Computed properties of HfTa2TiO8 (P2/m)

This crystal was built from HfNb2TiO8 (P2/m; itself made from TiO2 by substitution) by replacing Nb by Ta.

We optimised the atoms and lattice with plane-wave r2SCAN in VASP, keeping the symmetry. We then ran PBEsol+SOC (VASP) on the result. For comparison we relaxed it with PBEsol (VASP) and the machine-learned potential MACE-MPA-0.

Computing times, on virtual CPUs of a shared Intel Xeon server
Method | k-points | One run
r2SCAN (VASP) | 7×11×3 | not given
PBEsol (VASP) | 7×11×3 | not given
PBEsol+SOC (VASP) | 7×11×3 | not given
SCAN (VASP) | 7×11×3 | not given
HSE06 (VASP) | 4×6×2 | not given
MACE-MPA-0 | n/a | under 1 s on 1 CPU
PBEsol+DMFT (w2dynamics) | 12×8×4 | 13 min on 8 CPUs
One run is the wall time to compute the 12-atom cell from scratch, at fixed geometry with those k-points, plus any analysis of its bands, orbitals and charges, which differs between methods. DMFT's k-points and times are for primitive cells, which can have fewer atoms, and one run covers its bands and all the iterations of its loop.

r2SCAN tends to overstate a metal's moments. Optical values are for the mean permittivity over polarisations, from direct transitions, broadened by 0.1 eV or more, and lack excitons, local fields and phonons. They have a k-mesh of their own (10×16×4), which can leave them a few per cent off. Free electrons have Gaussian fillings of 0.2 eV here, and an assumed damping of 0.1 eV. In tests on transparent crystals, the index at 589 nm was typically 11% too high in PBEsol and 6% too high in r2SCAN. In tests on known metals, the reflectance of orange or red light was typically 5 points off, but up to 30 in coloured ones such as copper and gold. Where d or f shells are partly filled, semilocal DFT can put their empty levels several eV too low, or make an insulator a metal, and the spectrum is then far off. In tests on known crystals, the index and extinction at 193 nm were typically 0.1 off, and at times 0.6. The density of states is a broadened average over interpolated bands, and can be 20% or more from the value at the Fermi level itself. The spins were started parallel, and another order may lie lower.

The crystal is monoclinic (P2/m). Its primitive cell in extended XYZ format, in Å:
12
Lattice="4.7905 0 -0.0326 0 3.098 0 -0.0655 0 9.5288" pbc="T T T"
O 1.396 1.549 3.801
O 3.817 0 3.296
O 0.908 0 6.2
O 3.329 1.549 5.695
O 1.376 1.549 8.552
O 3.823 0 8.045
O 0.902 0 1.451
O 3.349 1.549 0.944
Ti 2.362 0 4.748
Ta 4.719 1.549 7.02
Ta 0.006 1.549 2.477
Hf 2.395 0 -0.016

Formation energy (eV/atom): r2SCAN gives −3.247
Spin moment per atom (μB): r2SCAN gives 0.16, PBEsol gives 0.11, PBEsol+SOC gives 0.12
Volume per atom (Å³): r2SCAN gives 11.78, MACE-MPA-0 gives 11.94
Reflectance at 589 nm (%): r2SCAN gives 4.0
Refractive index at 589 nm: r2SCAN gives 1.48
Extinction coefficient at 193 nm: r2SCAN gives 1.22
Bulk modulus (GPa): MACE-MPA-0 gives 198
Density of states within 0.4 eV of E_F (states/eV per atom): r2SCAN gives 0.29, PBEsol gives 0.40, PBEsol+SOC gives 0.41

It has no band gap in r2SCAN, and the states at the Fermi level are mainly Ti d and Ta d. Dynamical mean-field theory (PBEsol+DMFT in w2dynamics; U = 4.6 eV and J = 0.57 eV on Ti d; a static U of 8 eV on O p) describes the paramagnet at 600 K. Such results depend on U and J, and some true Mott insulators stay metals. The paramagnet is a metal whose quasiparticles are damped, so its mass enhancement is rough. It has a mass enhancement of 2.2 and unscreened d moments of up to 0.9 μB.

At 0 K, MACE-MPA-0 finds no imaginary vibration in a supercell of 48 atoms.